Orthorhombic HfMoN2 from first principles

This crystal was built from HfZrN2 (P21/m; itself made from ZrN by substitution) by replacing Zr by Mo.

We optimised the atoms and lattice with plane-wave PBEsol in GPAW, keeping the symmetry. For comparison we relaxed it with the machine-learned potential MACE-MPA-0.

Computing times, on virtual CPUs of a shared server
Method | k-points | One run
PBEsol (GPAW) | 7×12×7 | 3.2 min on 4 CPUs
r2SCAN (VASP) | 7×12×7 | not given
MACE-MPA-0 | n/a | under 1 s on 1 CPU
One run is the wall time to compute the 8-atom cell from scratch, at fixed geometry with those k-points, plus any analysis of its bands, orbitals and charges, which differs between methods.

The density of states is a broadened average over interpolated bands, and can be 20% or more from the value at the Fermi level itself.

The crystal is orthorhombic, Pmmn (No. 59, origin choice 1), with a = 2.981 Å, b = 5.522 Å, c = 5.110 Å. Its sites are N 4e (0, 0.253, 0.763); Mo 2a (0, 0, 0.088); Hf 2b (0, 1/2, 0.415).

Property | PBEsol | MACE-MPA-0
Formation energy (eV/atom) | −1.206 | −0.926
Volume per atom (Å³) | 10.51 | 10.95
Density of states at E_F (states/eV per atom) | 0.16 | n/a

It has no band gap in PBEsol, and the states at the Fermi level are mainly Mo d and Hf d.

At 0 K, MACE-MPA-0 finds a vibration that is very soft or unstable.